Relaxed structures: HfZrS4

In HfZrS4, every Hf atom was replaced by Ti, V or Pt. Each began in the structure of HfZrS4, and the atoms and the lattice relaxed within its symmetry.

TiZrS4 (P-3m1), relaxed in PBE+D3(BJ) (VASP):
{"group": "P-3m1", "cell": {"a": 3.509, "c": 22.428}, "sites": [["S", "2d", "1/3", "2/3", 0.182], ["S", "2d", "1/3", "2/3", 0.4389], ["S", "2d", "1/3", "2/3", 0.6966], ["S", "2d", "1/3", "2/3", 0.9398], ["Ti", "2c", 0, 0, 0.1211], ["Zr", "2c", 0, 0, 0.3712]]}

VZrS4 (P-3m1), held on the lattice of HfZrS4, spin-polarized, relaxed in PBE+D3(BJ) (VASP):
{"group": "P-3m1", "cell": {"a": 3.616, "c": 22.944}, "sites": [["S", "2d", "1/3", "2/3", 0.1709], ["S", "2d", "1/3", "2/3", 0.4311], ["S", "2d", "1/3", "2/3", 0.6978], ["S", "2d", "1/3", "2/3", 0.9398], ["V", "2c", 0, 0, 0.1161], ["Zr", "2c", 0, 0, 0.3666]]}
